Computed properties of PdAuAgIn (P42/mmc)

The starting structure is that of Pd2AuIn (Fm-3m), with 1/2 of the Pd replaced by Ag in one ordered arrangement.

We optimised the atoms and lattice with plane-wave r2SCAN in our DFT code, keeping the symmetry. For comparison we relaxed it with the hybrid HSE06 (our DFT code) and PBEsol (our DFT code).

Computing times, on virtual CPUs of a shared Intel Xeon server
Method | k-points | One run
r2SCAN (our DFT code) | 9×9×4 | 1.9 min on 1 CPU
PBEsol (our DFT code) | 9×9×4 | 81 s on 1 CPU
OFR2 (VASP) | 9×9×4 | not given
r2SCAN+SOC (our DFT code) | 9×9×4 | 2.6 min on 6 CPUs
HSE06 (our DFT code) | 7×7×3 | 79 s on 4 CPUs
One run is the wall time to compute the 8-atom cell from scratch, at fixed geometry with those k-points, plus any analysis of its bands, orbitals and charges, which differs between methods.

The resistivity is only the part that phonons cause in a perfect, ordered crystal, by the Boltzmann equation with harmonic phonons and no thermal expansion. In tests, half of 74 compounds measured 1.1 to 2 times r2SCAN's value, or 1.2 to 2.1 times PBEsol's, in part from their defects. A quarter measured more, carbides often several times as much, and a few about a third less than was computed. Spin-orbit coupling is left out, and can matter with Au: in tests with Ta, W, Re, Ir and Pt, leaving it out put the resistivity 4 to 36% low. The mean over directions is the inverse of the mean conductivity, and is near a polycrystal's value. HSE06 tends to make a metal's bands too wide and its moments too large, so a GGA is often nearer to measurement.

Property | r2SCAN | HSE06 | PBEsol
Formation energy (eV/atom) | −0.291 | −0.339 | −0.276
Volume per atom (Å³) | 17.40 | 17.57 | 16.94
Resistivity from phonons at 300 K (mean over directions), in μΩ cm | 7.92 | n/a | 7.56
Bulk modulus (GPa) | n/a | n/a | 142

It has no band gap in r2SCAN. It has none in HSE06 either.

At 0 K, r2SCAN finds no imaginary vibration in a supercell of 144 atoms.

data_PdAuAgIn
_symmetry_space_group_name_H-M 'P42/mmc'
_symmetry_Int_Tables_number 131
_cell_length_a 4.163
_cell_length_b 4.163
_cell_length_c 8.032
_cell_angle_alpha 90
_cell_angle_beta 90
_cell_angle_gamma 90
loop_
_atom_site_label
_atom_site_fract_x
_atom_site_fract_y
_atom_site_fract_z
Pd1 0 0 0.25
Ag1 0.5 0.5 0.25
In1 0 0.5 0
Au1 0.5 0 0